Computed properties of Pb2TiReO6 (Fm-3m)

This crystal was derived from Sr2TiReO6 (Fm-3m; itself made from Sr2CrReO6 by substitution) by replacing Sr by Pb.

How was it computed?
PBEsol: plane-wave DFT (Quantum ESPRESSO), gave the structure
MACE-MPA-0: machine-learned potential, relaxed for itself

Computing times, on virtual CPUs of a shared server
Method | k-points | One run
PBEsol (Quantum ESPRESSO) | 7×7×7 | 87 s on 4 CPUs
r2SCAN (VASP) | 7×7×7 | not given
MACE-MPA-0 | n/a | under 1 s on 1 CPU
One run is the wall time to compute the 10-atom cell from scratch, at fixed geometry with those k-points, plus any analysis of its bands, orbitals and charges, which differs between methods.

The density of states is a broadened average over interpolated bands, and can be 20% or more from the value at the Fermi level itself.

Where are the atoms?
data_Pb2TiReO6
_symmetry_space_group_name_H-M 'Fm-3m'
_symmetry_Int_Tables_number 225
_cell_length_a 7.874
_cell_length_b 7.874
_cell_length_c 7.874
_cell_angle_alpha 90
_cell_angle_beta 90
_cell_angle_gamma 90
loop_
_atom_site_label
_atom_site_fract_x
_atom_site_fract_y
_atom_site_fract_z
O1 0 0 0.2488
Ti1 0 0 0.5
Pb1 0.25 0.25 0.25
Re1 0 0 0

What is known of its stability?
At 0 K, MACE-MPA-0 finds it unstable, with imaginary vibration at the zone centre (down to 94i cm⁻¹).

What does the calculation predict?
Formation energy (eV/atom): PBEsol gives −1.828, MACE-MPA-0 gives −1.884
Volume per atom (Å³): PBEsol gives 12.20, MACE-MPA-0 gives 12.99
Bulk modulus (GPa): MACE-MPA-0 gives 167
Density of states at E_F (states/eV per atom): PBEsol gives 0.42

It has no band gap in PBEsol, and the states at the Fermi level are mainly Re d and O p.